Trigonal PbCdTe2 from first principles

PbCdTe2 was built from PbCdS2 (P3m1; itself made from CdS by substitution) by replacing S by Te.

Method
LDA: plane-wave DFT (VASP), gave the structure
HSE06@PBE: hybrid DFT (GPAW), at the LDA geometry
PET-OMat-S: machine-learned potential, relaxed for itself
MS2: meta-GGA DFT (GPAW), at the LDA geometry

Computing times, on virtual CPUs of a shared server
Method | k-points | One run
LDA (VASP) | 8×8×4 | not given
MS2 (GPAW) | 8×8×4 | 3.2 min on 2 CPUs
HSE06@PBE (GPAW) | 4×4×2 | 39 s on 2 CPUs
PET-OMat-S | n/a | under 1 s on 1 CPU
One run is the wall time to compute the 4-atom cell from scratch, at fixed geometry with those k-points, plus any analysis of its bands, orbitals and charges, which differs between methods.

A machine-learned potential finds that this structure, once disturbed, distorts and gains at least 55 meV per atom. The HSE06@PBE k-mesh misses a band edge, which was reached by a step of 0.40 eV along the LDA bands. Spin-orbit coupling is left out of the properties listed below, though the crystal holds Pb and Te.

Structure
The crystal is trigonal (P3m1). Its primitive cell in POSCAR format:
PbCdTe2
1.0
4.5272 0 0
-2.2636 3.9207 0
0 0 8.6124
Te Cd Pb
2 1 1
Direct
0 0 0.835
0.6667 0.3333 0.4006
0 0 0.5058
0.6667 0.3333 0.0125

Cd has 4 Te at 2.77 to 2.84 Å.

Properties
Property | Method and value
Band gap (eV) | LDA gives 0.54, HSE06@PBE gives 0.94, MS2 gives 0.68
Formation energy (eV/atom) | LDA gives −0.190, PET-OMat-S gives −0.332
Volume per atom (Å³) | LDA gives 38.22, PET-OMat-S gives 42.16
Harmonic-mean electron mass (m_e) | LDA gives 0.288
Highest TO phonon at Γ (cm⁻¹) | LDA gives 151, PET-OMat-S gives 127

In LDA the gap is indirect; the valence edge is mainly Te p.

Stability
At 0 K, LDA finds no imaginary vibration at the zone centre, though PET-OMat-S finds almost no stiffness against one strain.